Relaxed structures: Li2MgMnF6

One point defect at a time was put into Li2MgMnF6: Mg vacancy; Mn-on-Mg antisite; Mg-on-Mn antisite. The perfect cell has 40 atoms. Its lattice was held, and the atoms relaxed.

Li2MgMnF6 (R3), spin-polarized, relaxed in r2SCAN:
{"group": "R3", "cell": {"a": 5.1, "c": 13.894}, "sites": [["F", "9b", 0.0146, 0.3069, 0.6099], ["F", "9b", 0.0193, 0.6718, 0.7723], ["Li", "3a", 0, 0, 0.0009], ["Li", "3a", 0, 0, 0.4955], ["Mg", "3a", 0, 0, 0.7037], ["Mn", "3a", 0, 0, 0.209]]}

Li2MgMnF6 (R3), spin-polarized, relaxed in PBEsol:
{"group": "R3", "cell": {"a": 5.115, "c": 13.914}, "sites": [["F", "9b", 0.0114, 0.3059, 0.6098], ["F", "9b", 0.0212, 0.6726, 0.7726], ["Li", "3a", 0, 0, 0.0006], ["Li", "3a", 0, 0, 0.4949], ["Mg", "3a", 0, 0, 0.704], ["Mn", "3a", 0, 0, 0.209]]}

Li2MgMnF6 (R3), spin-polarized, relaxed in r2SCAN+rVV10:
{"group": "R3", "cell": {"a": 5.079, "c": 13.809}, "sites": [["F", "9b", 0.0172, 0.308, 0.6093], ["F", "9b", 0.0185, 0.67, 0.772], ["Li", "3a", 0, 0, 0.0017], ["Li", "3a", 0, 0, 0.4963], ["Mg", "3a", 0, 0, 0.704], ["Mn", "3a", 0, 0, 0.2096]]}

A neutral Mg vacancy in Li2MgMnF6 (R3), 40-atom cell, spin-polarized, relaxed in r2SCAN:
39
Lattice="-5.0996 2.9443 -4.6314 0 5.8886 4.6314 5.0996 2.9443 -4.6314" pbc="T T T"
Li 0.003 5.887 -9.25
Li -2.552 4.401 -6.808
Li 2.569 4.419 -6.81
Li -0.008 8.844 -6.809
F 0.803 4.144 -6.217
F -1.908 6.065 -6.215
F 1.111 7.453 -6.216
Li -0.031 3.197 -4.603
Li 2.349 7.202 -4.604
Li -2.31 7.261 -4.605
F 1.741 2.798 -3.877
F -3.541 5.926 -3.877
F 1.807 8.937 -3.876
F -3.312 2.853 -3.823
F 4.287 4.534 -3.824
F -0.984 4.551 -3.767
F 1.652 5.701 -3.767
F -0.661 7.412 -3.766
F -0.967 10.274 -3.822
Mn 2.529 4.372 -2.8
Mn -2.574 4.457 -2.801
Mn 0.052 8.833 -2.8
Li 0.003 5.886 -2.64
F 0.866 4.369 -1.599
F -1.744 5.898 -1.598
F 0.885 7.396 -1.598
F 0.75 1.412 -1.455
F -1.738 3.054 -1.474
F 3.327 5.798 -1.473
F -4.247 7.478 -1.455
F -1.581 8.811 -1.474
F 3.505 8.772 -1.455
Mg -0.012 2.968 -0.506
Mg 2.538 7.334 -0.506
Mg -2.519 7.359 -0.506
F -0.842 4.245 0.773
F 1.846 5.977 0.773
F -0.998 7.439 0.774
Mn 0.003 5.887 1.703

A neutral Mg vacancy in Li2MgMnF6 (R3), 40-atom cell, spin-polarized, relaxed in PBEsol:
39
Lattice="-5.1152 2.9533 -4.6379 0 5.9065 4.6379 5.1152 2.9533 -4.6379" pbc="T T T"
Li 0.003 5.906 -9.248
Li -2.56 4.408 -6.809
Li 2.581 4.435 -6.811
Li -0.013 8.872 -6.812
F 0.8 4.152 -6.24
F -1.915 6.09 -6.239
F 1.121 7.474 -6.238
Li -0.038 3.204 -4.612
Li 2.361 7.222 -4.614
Li -2.317 7.289 -4.613
F 1.745 2.814 -3.891
F -3.547 5.944 -3.891
F 1.809 8.96 -3.891
F -3.31 2.868 -3.822
F -0.996 4.566 -3.773
F 4.289 4.556 -3.822
F 1.662 5.71 -3.773
F -0.658 7.441 -3.772
F -0.97 10.291 -3.821
Mn 2.534 4.384 -2.808
Mn -2.581 4.474 -2.808
Mn 0.054 8.858 -2.808
Li 0.002 5.904 -2.643
F 0.877 4.383 -1.611
F -1.754 5.909 -1.611
F 0.884 7.426 -1.612
F 0.746 1.411 -1.456
F -1.743 3.069 -1.466
F 3.331 5.811 -1.467
F -4.262 7.509 -1.456
F -1.581 8.835 -1.466
F 3.523 8.796 -1.455
Mg -0.008 2.982 -0.508
Mg -2.525 7.376 -0.509
Mg 2.54 7.358 -0.509
F -0.828 4.27 0.782
F 1.834 6.005 0.783
F -0.999 7.441 0.782
Mn 0.002 5.905 1.717

A neutral Mg vacancy in Li2MgMnF6 (R3), 40-atom cell, spin-polarized, relaxed in r2SCAN+rVV10:
39
Lattice="-5.0791 2.9324 -4.603 0 5.8649 4.603 5.0791 2.9324 -4.603" pbc="T T T"
Li -2.538 4.388 -6.779
Li 2.554 4.402 -6.782
Li -0.007 8.804 -6.781
F 0.799 4.134 -6.168
F -1.893 6.039 -6.166
F 1.101 7.418 -6.167
Li -5.077 2.931 -4.6
Li -0.031 3.183 -4.574
Li -2.3 7.233 -4.577
Li 2.34 7.173 -4.574
F -3.307 2.833 -3.796
F 1.728 2.777 -3.842
F -0.982 4.537 -3.754
F 4.281 4.512 -3.797
F 1.641 5.676 -3.753
F -3.532 5.912 -3.841
F -0.653 7.38 -3.753
F 1.811 8.9 -3.841
F -0.966 10.243 -3.795
Mn -2.567 4.438 -2.784
Mn 2.522 4.352 -2.784
Mn 0.052 8.801 -2.783
Li 0.002 5.863 -2.63
F 0.86 4.358 -1.584
F -1.729 5.873 -1.582
F 0.875 7.36 -1.581
F -1.733 3.037 -1.468
F 3.319 5.777 -1.468
F -1.579 8.78 -1.468
F 0.757 1.403 -1.444
F -4.238 7.441 -1.444
F 3.49 8.747 -1.444
Mg -0.012 2.955 -0.506
Mg -2.51 7.33 -0.506
Mg 2.529 7.306 -0.505
F -0.851 4.224 0.772
F 1.849 5.943 0.77
F -0.991 7.423 0.773
Mn 0.003 5.864 1.685

A neutral Mn-on-Mg antisite in Li2MgMnF6 (R3), 40-atom cell, spin-polarized, relaxed in r2SCAN:
{"group": "R3", "cell": {"a": 10.199, "c": 13.894}, "sites": [["F", "9b", 0.0071, 0.3551, 0.3898], ["F", "9b", 0.0077, 0.1861, 0.2265], ["F", "9b", 0.0097, 0.6762, 0.2289], ["F", "9b", 0.0141, 0.8259, 0.7245], ["F", "9b", 0.0157, 0.8546, 0.3947], ["F", "9b", 0.1593, 0.0047, 0.894], ["F", "9b", 0.1658, 0.4928, 0.2292], ["F", "9b", 0.1733, 0.6854, 0.724], ["Li", "3a", 0, 0, 0.5049], ["Li", "3a", 0, 0, 0.9984], ["Li", "9b", 0.005, 0.5033, 0.502], ["Li", "9b", 0.1671, 0.3377, 0.3317], ["Mg", "9b", 0.1658, 0.8318, 0.6293], ["Mn", "3a", 0, 0, 0.29], ["Mn", "3a", 0, 0, 0.7903], ["Mn", "9b", 0.1678, 0.3369, 0.1234]]}

A neutral Mn-on-Mg antisite in Li2MgMnF6 (R3), 40-atom cell, spin-polarized, relaxed in PBEsol:
{"group": "R3", "cell": {"a": 10.23, "c": 13.914}, "sites": [["F", "9b", 0.0055, 0.3538, 0.3898], ["F", "9b", 0.0085, 0.1851, 0.2264], ["F", "9b", 0.0107, 0.6765, 0.2286], ["F", "9b", 0.0133, 0.8534, 0.3946], ["F", "9b", 0.0146, 0.8275, 0.7245], ["F", "9b", 0.1588, 0.0048, 0.8937], ["F", "9b", 0.1653, 0.4916, 0.2288], ["F", "9b", 0.1718, 0.6846, 0.7239], ["Li", "3a", 0, 0, 0.505], ["Li", "3a", 0, 0, 0.9989], ["Li", "9b", 0.0047, 0.5034, 0.5028], ["Li", "9b", 0.1671, 0.3372, 0.3321], ["Mg", "9b", 0.1659, 0.8321, 0.629], ["Mn", "3a", 0, 0, 0.2903], ["Mn", "3a", 0, 0, 0.7905], ["Mn", "9b", 0.1676, 0.3363, 0.1235]]}

A neutral Mn-on-Mg antisite in Li2MgMnF6 (R3), 40-atom cell, spin-polarized, relaxed in r2SCAN+rVV10:
{"group": "R3", "cell": {"a": 10.158, "c": 13.809}, "sites": [["F", "9b", 0.0009, 0.6573, 0.8959], ["F", "9b", 0.0075, 0.1872, 0.2271], ["F", "9b", 0.0084, 0.3562, 0.3904], ["F", "9b", 0.0133, 0.8244, 0.7249], ["F", "9b", 0.0171, 0.8558, 0.3951], ["F", "9b", 0.1587, 0.0039, 0.8943], ["F", "9b", 0.1667, 0.4934, 0.2295], ["F", "9b", 0.1744, 0.686, 0.7247], ["Li", "3a", 0, 0, 0.5037], ["Li", "3a", 0, 0, 0.9976], ["Li", "9b", 0.005, 0.5032, 0.5014], ["Li", "9b", 0.1669, 0.3376, 0.3309], ["Mg", "9b", 0.1656, 0.8316, 0.6291], ["Mn", "3a", 0, 0, 0.289], ["Mn", "3a", 0, 0, 0.7895], ["Mn", "9b", 0.168, 0.3373, 0.1227]]}

A neutral Mg-on-Mn antisite in Li2MgMnF6 (R3), 40-atom cell, spin-polarized, relaxed in r2SCAN:
{"group": "R3", "cell": {"a": 10.199, "c": 13.894}, "sites": [["F", "9b", 0.0048, 0.3508, 0.388], ["F", "9b", 0.0073, 0.1724, 0.2264], ["F", "9b", 0.0083, 0.8535, 0.3901], ["F", "9b", 0.0111, 0.6743, 0.2293], ["F", "9b", 0.0164, 0.8392, 0.7256], ["F", "9b", 0.1574, 0.0078, 0.8903], ["F", "9b", 0.1639, 0.49, 0.2268], ["F", "9b", 0.1721, 0.6879, 0.7227], ["Li", "3a", 0, 0, 0.5044], ["Li", "3a", 0, 0, 0.9993], ["Li", "9b", 0.004, 0.5023, 0.5049], ["Li", "9b", 0.1674, 0.8293, 0.335], ["Mg", "3a", 0, 0, 0.296], ["Mg", "3a", 0, 0, 0.7959], ["Mg", "9b", 0.0015, 0.4998, 0.2964], ["Mn", "9b", 0.0003, 0.5004, 0.7917]]}

A neutral Mg-on-Mn antisite in Li2MgMnF6 (R3), 40-atom cell, spin-polarized, relaxed in PBEsol:
{"group": "R3", "cell": {"a": 10.23, "c": 13.914}, "sites": [["F", "9b", 0.0035, 0.3499, 0.3882], ["F", "9b", 0.0066, 0.8525, 0.3901], ["F", "9b", 0.0086, 0.1731, 0.2262], ["F", "9b", 0.0118, 0.6747, 0.2289], ["F", "9b", 0.0168, 0.8395, 0.7253], ["F", "9b", 0.1571, 0.0079, 0.8903], ["F", "9b", 0.1635, 0.4891, 0.2266], ["F", "9b", 0.1708, 0.6868, 0.7229], ["Li", "3a", 0, 0, 0.0002], ["Li", "3a", 0, 0, 0.5049], ["Li", "9b", 0.0034, 0.5019, 0.5055], ["Li", "9b", 0.1671, 0.8294, 0.3352], ["Mg", "3a", 0, 0, 0.2958], ["Mg", "3a", 0, 0, 0.7956], ["Mg", "9b", 0.0013, 0.4998, 0.2962], ["Mn", "9b", 0.0002, 0.5003, 0.7917]]}

A neutral Mg-on-Mn antisite in Li2MgMnF6 (R3), 40-atom cell, spin-polarized, relaxed in r2SCAN+rVV10:
{"group": "R3", "cell": {"a": 10.158, "c": 13.809}, "sites": [["F", "9b", 0.006, 0.3515, 0.3886], ["F", "9b", 0.0071, 0.173, 0.2269], ["F", "9b", 0.0097, 0.8543, 0.3906], ["F", "9b", 0.0104, 0.6746, 0.2296], ["F", "9b", 0.0158, 0.8383, 0.7258], ["F", "9b", 0.1571, 0.0071, 0.8906], ["F", "9b", 0.1648, 0.4902, 0.2271], ["F", "9b", 0.1734, 0.6888, 0.7233], ["Li", "3a", 0, 0, 0.5037], ["Li", "3a", 0, 0, 0.9988], ["Li", "9b", 0.0039, 0.5019, 0.5041], ["Li", "9b", 0.1675, 0.8294, 0.3341], ["Mg", "3a", 0, 0, 0.2959], ["Mg", "3a", 0, 0, 0.7957], ["Mg", "9b", 0.0016, 0.4999, 0.2962], ["Mn", "9b", 0.0003, 0.5005, 0.7911]]}
